Relaxed structures: Sc6Te3SeS2

One point defect at a time was put into Sc6Te3SeS2: Te vacancy (site 1 of 2); Sc-on-Te antisite (site 2 of 2). The perfect cell has 36 atoms. Its lattice was held, and the atoms relaxed.

A neutral Te vacancy (site 1 of 2) in Sc6Te3SeS2 (C2/m), 36-atom cell, relaxed in r2SCAN:
{"group": "C2/m", "cell": {"a": 13.297, "b": 11.766, "c": 11.17, "beta": 116.1}, "sites": [["S", "4h", 0, 0.3327, 0.5], ["S", "8j", 0.1664, 0.1686, 0.8337], ["Sc", "4i", 0.0274, 0, 0.7574], ["Sc", "4i", 0.1381, 0.5, 0.5757], ["Sc", "4i", 0.1964, 0.5, 0.0878], ["Sc", "8j", 0.0179, 0.3264, 0.7384], ["Sc", "8j", 0.1496, 0.1764, 0.5938], ["Sc", "8j", 0.1839, 0.1749, 0.073], ["Se", "2c", 0, 0, 0.5], ["Se", "4i", 0.1685, 0.5, 0.8325], ["Te", "4g", 0, 0.3356, 0], ["Te", "4i", 0.1671, 0.5, 0.3323], ["Te", "8j", 0.1643, 0.1605, 0.3287]]}

A neutral Te vacancy (site 1 of 2) in Sc6Te3SeS2 (C2/m), 36-atom cell, relaxed in PBEsol:
{"group": "C2/m", "cell": {"a": 13.181, "b": 11.583, "c": 11.023, "beta": 116.34}, "sites": [["S", "4h", 0, 0.3327, 0.5], ["S", "8j", 0.1662, 0.1681, 0.8337], ["Sc", "4i", 0.0268, 0, 0.7552], ["Sc", "4i", 0.1382, 0.5, 0.5761], ["Sc", "4i", 0.1962, 0.5, 0.0873], ["Sc", "8j", 0.0183, 0.3268, 0.739], ["Sc", "8j", 0.1497, 0.1761, 0.5935], ["Sc", "8j", 0.1841, 0.1764, 0.0736], ["Se", "2c", 0, 0, 0.5], ["Se", "4i", 0.1697, 0.5, 0.8329], ["Te", "4g", 0, 0.3374, 0], ["Te", "4i", 0.1668, 0.5, 0.3321], ["Te", "8j", 0.1644, 0.1601, 0.3291]]}

A neutral Sc-on-Te antisite (site 2 of 2) in Sc6Te3SeS2 (C2/m), 36-atom cell, relaxed in r2SCAN:
36
Lattice="1.1332 -5.8829 6.5514 1.1332 5.8829 6.5514 -9.0469 0 6.551" pbc="T T T"
Sc -2.076 -0.029 1.915
S -1.13 1.915 3.276
Sc -0.184 -0.029 4.636
Te 1.115 -1.953 6.552
Sc -5.654 -1.082 6.551
Te -2.485 -0.133 6.591
Te -5.654 1.839 6.551
Te 1.095 1.891 6.56
Te -2.242 3.93 6.551
Sc -4.698 -3.632 8.207
Sc -7.982 -2.105 8.53
Sc -1.156 -2.115 8.515
Sc -8.024 1.992 8.486
Sc -1.202 1.995 8.475
Sc -4.532 3.787 8.518
Sc -4.393 0.022 8.801
Se 0.003 -0.04 9.827
S -6.811 3.848 9.77
S 0.003 3.864 9.827
S -3.363 -2.034 9.884
S -3.367 1.978 9.896
Se -6.81 0.058 9.955
Sc -5.642 -2.096 11.135
Sc 1.162 -2.115 11.139
Sc -2.192 3.778 11.123
Sc -2.15 -3.891 11.168
Sc -2.346 0.005 11.186
Sc 1.209 1.995 11.179
Sc -5.476 2.251 11.447
Te -4.52 -0.065 13.103
Te -1.089 1.891 13.094
Te -7.689 5.75 13.062
Sc -6.695 0.005 15.019
Se -2.23 0.058 16.25
S -5.674 1.978 16.309
Sc -4.648 0.022 17.404

A neutral Sc-on-Te antisite (site 2 of 2) in Sc6Te3SeS2 (C2/m), 36-atom cell, relaxed in PBEsol:
36
Lattice="1.1162 -5.7915 6.4953 1.1162 5.7915 6.4953 -8.9071 0 6.4941" pbc="T T T"
Sc -2.045 -0.023 1.887
S -1.112 1.894 3.247
Sc -0.18 -0.023 4.608
Te 1.101 -1.908 6.505
Sc -5.566 -1.136 6.494
Te -2.45 -0.127 6.536
Te -5.566 1.772 6.494
Te 1.097 1.878 6.513
Sc -4.554 -3.67 8.26
Sc -1.149 -2.063 8.445
Sc -7.878 1.967 8.419
Sc -1.185 1.97 8.394
Sc -4.484 3.726 8.422
Sc -7.87 -2.036 8.488
Sc -4.344 0.035 8.709
Se 0.004 -0.024 9.743
S -6.698 3.806 9.686
S 0.004 3.811 9.743
S -3.318 -1.985 9.798
S -3.318 1.957 9.807
Se -6.71 0.042 9.885
Sc 1.156 -2.063 11.04
Sc -2.146 3.756 10.996
Sc -2.137 -3.825 11.066
Sc -5.532 -2.066 11.062
Sc -2.306 -0.004 11.077
Sc 1.193 1.97 11.091
Sc -5.462 2.121 11.224
Te -7.566 5.665 12.949
Te -1.093 -1.908 12.98
Te -4.45 -0.046 12.99
Te -1.09 1.878 12.972
Sc -6.593 -0.004 14.903
Se -2.189 0.042 16.095
S -5.582 1.957 16.172
Sc -4.555 0.035 17.27
